Crystal record: Y2InPb5 (I4/mmm)

This crystal was modelled from YAl3 (Pm-3m) by replacing 16.7% of the Al by In in an ordered pattern, then replacing Al by Pb.

PBE: plane-wave DFT, gave the structure
r2SCAN+SOC: meta-GGA DFT, relaxed for itself
MACE-MPA-0: machine-learned potential, relaxed for itself

Computing times, on virtual CPUs of a shared Intel Xeon (Granite Rapids) server
Method | k-points | One run
PBE | 8×8×8 | 2.2 min on 1 CPU
r2SCAN+SOC | 8×8×8 | 2.3 min on 12 CPUs
MACE-MPA-0 | n/a | under 1 s on 1 CPU
One run is the wall time to compute the 8-atom cell from scratch, at fixed geometry with those k-points, plus any analysis of its bands, orbitals and charges, which differs between methods.

The density of states is a broadened average over interpolated bands, and can be 20% or more from the value at the Fermi level itself.

The crystal is tetragonal (I4/mmm). Its primitive cell in fractional coordinates:
a, b, c = 6.84, 6.941, 6.941 Å; α, β, γ = 90°, 59.51°, 59.51°
In 0 0.5 0
Pb 0 0 0.5
Pb 0.5 0 0.5
Pb 0.5 0.5 0
Pb 0.5 0 0
Pb 0.5 0.5 0.5
Y 0 0 0
Y 0 0.5 0.5

Property | PBE | r2SCAN+SOC | MACE-MPA-0
Formation energy (eV/atom) | −0.319 | n/a | −0.308
Volume per atom (Å³) | 28.69 | 27.93 | 28.52
Bulk modulus (GPa) | 49 | 55 | 49
Density of states at E_F (states/eV per atom) | 0.57 | 0.52 | n/a
Shear modulus (GPa) | 14 | 14 | 15
Debye temperature from elasticity (K) | 133 | 131 | 135

It has no band gap in PBE, and the states at the Fermi level are mainly Pb p and Y d.

At 0 K, MACE-MPA-0 finds no imaginary vibration in a supercell of 64 atoms.